Monoclinic Al5P2As3 from first principles

The starting structure is that of AlAs (F-43m), with 2/5 of the As replaced by P in one ordered arrangement.

Structure relaxed by HSE06 in our DFT code. Also run on that structure: the hybrid HISS+SOC (our DFT code). Relaxed separately: r2SCAN (our DFT code).

Computing times, on virtual CPUs of a shared AMD EPYC server
Method | k-points | One run
HSE06 (our DFT code) | 6×6×4 | 97 s on 4 CPUs
HSE06 (VASP) | 3×3×2 | not given
r2SCAN (our DFT code) | 6×6×4 | 1.7 min on 1 CPU
r2SCAN+D4 (our DFT code) | 6×6×4 | 45 s on 1 CPU
HISS+SOC (our DFT code) | 3×3×3 | 2.9 min on 2 CPUs
One run is the wall time to compute the 10-atom cell from scratch, at fixed geometry with those k-points, plus any analysis of its bands, orbitals and charges, which differs between methods. Semilocal runs correct the energies, forces and stresses of HSE06 (VASP) for a coarse k-mesh, and a single run's time leaves them out.

The formation energy's elemental references include orthorhombic P. HISS is a doubly range-separated hybrid on PBE, with exact exchange only at middle range.

The crystal is monoclinic (C2). Its primitive cell in POSCAR format:
Al5P2As3
1.0
6.2564 -2.7991 0.001
6.2564 2.7991 0.001
-6.2554 0 6.2585
Al P As
5 2 3
Direct
0.9936 0.7934 0.1916
0.7949 0.6096 0.6065
0.6143 0.3857 0
0.3904 0.2051 0.3935
0.2066 0.0064 0.8084
0.0497 0.3497 0.0979
0.6503 0.9503 0.9021
0.4482 0.7481 0.2966
0.2519 0.5518 0.7034
0.8501 0.1499 0.5

Method | Band gap (eV) | Formation energy (eV/atom) | Volume per atom (Å³) | Harmonic-mean hole mass (m_e)
HSE06 | 2.13 | −0.668 | 21.92 | n/a
r2SCAN | 1.82 | −0.677 | 21.91 | 0.31
HISS+SOC | 2.36 | n/a | n/a | n/a

In HSE06 the gap is indirect; the valence edge is mainly As p and P p; the conduction edge is mainly Al p and As s. PBEsol in our DFT code disagrees on the formation energy, giving −0.492 eV/atom.

At 0 K, PBEsol in our DFT code finds no imaginary vibration at the zone centre.